Relaxed structures: PtPdSi

A uniaxial stress strained PtPdSi along [100]. Positive strain is tensile. Indices refer to the conventional cell of the ordered crystal (Amm2). On the hexagonal axes of the simpler crystal in which Pd and Pt aren't told apart, [100] is of the type <0001>. The atoms and the rest of the lattice relaxed, so that the only stress is the imposed one.

PtPdSi (Amm2), -1.5% uniaxial strain along [100], relaxed in r2SCAN (VASP):
{"group": "Amm2", "cell": {"a": 3.506, "b": 11.234, "c": 6.533}, "sites": [["Pd", "2b", 0.5, 0, 0.6163], ["Pd", "4d", 0, 0.1315, 0.8645], ["Pt", "2a", 0, 0, 0.2782], ["Pt", "4e", 0.5, 0.1993, 0.1833], ["Si", "2b", 0.5, 0, 0.0092], ["Si", "4d", 0, 0.1699, 0.5004]]}

PtPdSi (Amm2), -1.5% uniaxial strain along [100], relaxed in PBEsol (GPAW):
{"group": "Amm2", "cell": {"a": 3.448, "b": 11.265, "c": 6.53}, "sites": [["Pd", "2b", 0.5, 0, 0.6148], ["Pd", "4d", 0, 0.1324, 0.8638], ["Pt", "2a", 0, 0, 0.2764], ["Pt", "4e", 0.5, 0.1975, 0.188], ["Si", "2b", 0.5, 0, 0.0052], ["Si", "4d", 0, 0.1695, 0.5001]]}

PtPdSi (Amm2), +1.5% uniaxial strain along [100], relaxed in r2SCAN (VASP):
{"group": "Amm2", "cell": {"a": 3.613, "b": 11.154, "c": 6.423}, "sites": [["Pd", "2b", 0.5, 0, 0.3841], ["Pd", "4d", 0, 0.1307, 0.1346], ["Pt", "2a", 0, 0, 0.7246], ["Pt", "4e", 0.5, 0.1996, 0.8153], ["Si", "2b", 0.5, 0, 0.991], ["Si", "4d", 0, 0.1702, 0.5004]]}

PtPdSi (Amm2), +1.5% uniaxial strain along [100], relaxed in PBEsol (GPAW):
{"group": "Amm2", "cell": {"a": 3.553, "b": 11.172, "c": 6.427}, "sites": [["Pd", "2b", 0.5, 0, 0.3867], ["Pd", "4d", 0, 0.1312, 0.1348], ["Pt", "2a", 0, 0, 0.7267], ["Pt", "4e", 0.5, 0.1984, 0.8107], ["Si", "2b", 0.5, 0, 0.9949], ["Si", "4d", 0, 0.1697, 0.5004]]}

PtPdSi (Amm2), +3% uniaxial strain along [100], relaxed in r2SCAN (VASP):
{"group": "Amm2", "cell": {"a": 3.666, "b": 11.114, "c": 6.379}, "sites": [["Pd", "2b", 0.5, 0, 0.3839], ["Pd", "4d", 0, 0.1304, 0.1343], ["Pt", "2a", 0, 0, 0.7253], ["Pt", "4e", 0.5, 0.1997, 0.8151], ["Si", "2b", 0.5, 0, 0.9908], ["Si", "4d", 0, 0.1704, 0.5006]]}

PtPdSi (Amm2), +3% uniaxial strain along [100], relaxed in PBEsol (GPAW):
{"group": "Amm2", "cell": {"a": 3.605, "b": 11.122, "c": 6.38}, "sites": [["Pd", "2b", 0.5, 0, 0.3872], ["Pd", "4d", 0, 0.1307, 0.1343], ["Pt", "2a", 0, 0, 0.7278], ["Pt", "4e", 0.5, 0.1987, 0.8101], ["Si", "2b", 0.5, 0, 0.9948], ["Si", "4d", 0, 0.1699, 0.5006]]}

PtPdSi (Amm2), +3% uniaxial strain along [100], other dimensions held, relaxed in r2SCAN (VASP):
{"group": "Amm2", "cell": {"a": 3.666, "b": 11.204, "c": 6.471}, "sites": [["Pd", "2b", 0.5, 0, 0.6185], ["Pd", "4d", 0, 0.1308, 0.866], ["Pt", "2a", 0, 0, 0.2775], ["Pt", "4e", 0.5, 0.2008, 0.1795], ["Si", "2b", 0.5, 0, 0.0113], ["Si", "4d", 0, 0.1702, 0.5008]]}

PtPdSi (Amm2), +3% uniaxial strain along [100], other dimensions held, relaxed in PBEsol (GPAW):
{"group": "Amm2", "cell": {"a": 3.605, "b": 11.218, "c": 6.479}, "sites": [["Pd", "2b", 0.5, 0, 0.6149], ["Pd", "4d", 0, 0.1313, 0.8654], ["Pt", "2a", 0, 0, 0.2746], ["Pt", "4e", 0.5, 0.1987, 0.1864], ["Si", "2b", 0.5, 0, 0.0065], ["Si", "4d", 0, 0.1697, 0.5002]]}
